Relaxed structures: Sr2MgIn7

In Sr2MgIn7, one In atom in 28 (site 2 of 5) was replaced by Zn or Sn. All runs used one cell of 40 atoms, in which the atoms and the lattice relaxed.

Sr2MgIn7 (P-4m2), relaxed in r2SCAN+SOC:
{"group": "P-4m2", "cell": {"a": 4.803, "c": 12.382}, "sites": [["In", "1b", 0.5, 0.5, 0], ["In", "1c", 0.5, 0.5, 0.5], ["In", "1d", 0, 0, 0.5], ["In", "2g", 0, 0.5, 0.1362], ["In", "2g", 0, 0.5, 0.362], ["Mg", "1a", 0, 0, 0], ["Sr", "2g", 0, 0.5, 0.7486]]}

Sr2MgIn7 (P-4m2), relaxed in HSE06:
{"group": "P-4m2", "cell": {"a": 4.819, "c": 12.423}, "sites": [["In", "1b", 0.5, 0.5, 0], ["In", "1c", 0.5, 0.5, 0.5], ["In", "1d", 0, 0, 0.5], ["In", "2g", 0, 0.5, 0.1363], ["In", "2g", 0, 0.5, 0.3619], ["Mg", "1a", 0, 0, 0], ["Sr", "2g", 0, 0.5, 0.7491]]}

Zn substituting for In (site 2 of 5) in Sr2MgIn7 (P-4m2), 1 in 28, relaxed in r2SCAN:
{"group": "I-4m2", "cell": {"a": 9.527, "c": 24.842}, "sites": [["In", "2a", 0, 0, 0], ["In", "2b", 0, 0, 0.5], ["In", "2d", 0, 0.5, 0.75], ["In", "4e", 0, 0, 0.2543], ["In", "4f", 0, 0.5, 0.5002], ["In", "8h", 0.247, 0.253, 0.25], ["In", "8i", 0, 0.2471, 0.8185], ["In", "8i", 0, 0.25, 0.4311], ["In", "8i", 0, 0.2501, 0.9312], ["In", "8i", 0, 0.2661, 0.3185], ["Mg", "8g", 0.2499, 0.2499, 0.5], ["Sr", "8i", 0, 0.2481, 0.6261], ["Sr", "8i", 0, 0.249, 0.1255], ["Zn", "2c", 0, 0.5, 0.25]]}

Zn substituting for In (site 2 of 5) in Sr2MgIn7 (P-4m2), 1 in 28, relaxed in PBEsol:
{"group": "I-4m2", "cell": {"a": 9.429, "c": 24.707}, "sites": [["In", "2a", 0, 0, 0], ["In", "2b", 0, 0, 0.5], ["In", "2d", 0, 0.5, 0.75], ["In", "4e", 0, 0, 0.255], ["In", "4f", 0, 0.5, 0.5001], ["In", "8h", 0.2472, 0.2528, 0.25], ["In", "8i", 0, 0.2464, 0.8187], ["In", "8i", 0, 0.2498, 0.4308], ["In", "8i", 0, 0.2503, 0.9309], ["In", "8i", 0, 0.2676, 0.3187], ["Mg", "8g", 0.2498, 0.2498, 0.5], ["Sr", "8i", 0, 0.2483, 0.6264], ["Sr", "8i", 0, 0.2485, 0.1254], ["Zn", "2c", 0, 0.5, 0.25]]}

Zn substituting for In (site 2 of 5) in Sr2MgIn7 (P-4m2), 1 in 28, relaxed in r2SCAN+SOC:
{"group": "I-4m2", "cell": {"a": 9.524, "c": 24.811}, "sites": [["In", "2a", 0, 0, 0], ["In", "2b", 0, 0, 0.5], ["In", "2d", 0, 0.5, 0.75], ["In", "4e", 0, 0, 0.2543], ["In", "4f", 0, 0.5, 0.5002], ["In", "8h", 0.247, 0.253, 0.25], ["In", "8i", 0, 0.2471, 0.8185], ["In", "8i", 0, 0.25, 0.4311], ["In", "8i", 0, 0.2501, 0.9312], ["In", "8i", 0, 0.266, 0.3184], ["Mg", "8g", 0.2499, 0.2499, 0.5], ["Sr", "8i", 0, 0.2481, 0.6262], ["Sr", "8i", 0, 0.249, 0.1256], ["Zn", "2c", 0, 0.5, 0.25]]}

Zn substituting for In (site 2 of 5) in Sr2MgIn7 (P-4m2), 1 in 28, relaxed in HSE06:
{"group": "I-4m2", "cell": {"a": 9.553, "c": 24.915}, "sites": [["In", "2a", 0, 0, 0], ["In", "2b", 0, 0, 0.5], ["In", "2d", 0, 0.5, 0.75], ["In", "4e", 0, 0, 0.2542], ["In", "4f", 0, 0.5, 0.5003], ["In", "8h", 0.2468, 0.2532, 0.25], ["In", "8i", 0, 0.2471, 0.8185], ["In", "8i", 0, 0.25, 0.931], ["In", "8i", 0, 0.2501, 0.4313], ["In", "8i", 0, 0.265, 0.3188], ["Mg", "8g", 0.2499, 0.2499, 0], ["Sr", "8i", 0, 0.2482, 0.6258], ["Sr", "8i", 0, 0.2491, 0.1252], ["Zn", "2c", 0, 0.5, 0.25]]}

Sn substituting for In (site 2 of 5) in Sr2MgIn7 (P-4m2), 1 in 28, relaxed in r2SCAN:
{"group": "I-4m2", "cell": {"a": 9.617, "c": 24.802}, "sites": [["In", "2a", 0, 0, 0], ["In", "2b", 0, 0, 0.5], ["In", "2d", 0, 0.5, 0.75], ["In", "4e", 0, 0, 0.2475], ["In", "4f", 0, 0.5, 0.0003], ["In", "8h", 0.2474, 0.2526, 0.75], ["In", "8i", 0, 0.2449, 0.3185], ["In", "8i", 0, 0.2503, 0.9327], ["In", "8i", 0, 0.2503, 0.4317], ["In", "8i", 0, 0.252, 0.8201], ["Mg", "8g", 0.2494, 0.2494, 0.5], ["Sn", "2c", 0, 0.5, 0.25], ["Sr", "8i", 0, 0.2491, 0.1248], ["Sr", "8i", 0, 0.2509, 0.6247]]}

Sn substituting for In (site 2 of 5) in Sr2MgIn7 (P-4m2), 1 in 28, relaxed in PBEsol:
{"group": "I-4m2", "cell": {"a": 9.507, "c": 24.76}, "sites": [["In", "2a", 0, 0, 0], ["In", "2b", 0, 0, 0.5], ["In", "2d", 0, 0.5, 0.75], ["In", "4e", 0, 0, 0.2472], ["In", "4f", 0, 0.5, 0.0003], ["In", "8h", 0.2479, 0.2521, 0.75], ["In", "8i", 0, 0.2445, 0.3191], ["In", "8i", 0, 0.2503, 0.9324], ["In", "8i", 0, 0.2503, 0.4315], ["In", "8i", 0, 0.2522, 0.8204], ["Mg", "8g", 0.2494, 0.2494, 0.5], ["Sn", "2c", 0, 0.5, 0.25], ["Sr", "8i", 0, 0.2494, 0.1246], ["Sr", "8i", 0, 0.2508, 0.6244]]}

Sn substituting for In (site 2 of 5) in Sr2MgIn7 (P-4m2), 1 in 28, relaxed in r2SCAN+SOC:
{"group": "I-4m2", "cell": {"a": 9.616, "c": 24.775}, "sites": [["In", "2a", 0, 0, 0], ["In", "2b", 0, 0, 0.5], ["In", "2d", 0, 0.5, 0.75], ["In", "4e", 0, 0, 0.2476], ["In", "4f", 0, 0.5, 0.0002], ["In", "8h", 0.2475, 0.2525, 0.75], ["In", "8i", 0, 0.2451, 0.3185], ["In", "8i", 0, 0.2503, 0.9327], ["In", "8i", 0, 0.2504, 0.4318], ["In", "8i", 0, 0.2519, 0.82], ["Mg", "8g", 0.2494, 0.2494, 0.5], ["Sn", "2c", 0, 0.5, 0.25], ["Sr", "8i", 0, 0.2492, 0.1248], ["Sr", "8i", 0, 0.2508, 0.6248]]}

Sn substituting for In (site 2 of 5) in Sr2MgIn7 (P-4m2), 1 in 28, relaxed in HSE06:
{"group": "I-4m2", "cell": {"a": 9.636, "c": 24.903}, "sites": [["In", "2a", 0, 0, 0], ["In", "2b", 0, 0, 0.5], ["In", "2d", 0, 0.5, 0.75], ["In", "4e", 0, 0, 0.2475], ["In", "4f", 0, 0.5, 0.0003], ["In", "8h", 0.2474, 0.2526, 0.75], ["In", "8i", 0, 0.2453, 0.3186], ["In", "8i", 0, 0.2503, 0.4316], ["In", "8i", 0, 0.2503, 0.9327], ["In", "8i", 0, 0.2521, 0.8202], ["Mg", "8g", 0.2494, 0.2494, 0.5], ["Sn", "2c", 0, 0.5, 0.25], ["Sr", "8i", 0, 0.249, 0.1243], ["Sr", "8i", 0, 0.2509, 0.6242]]}
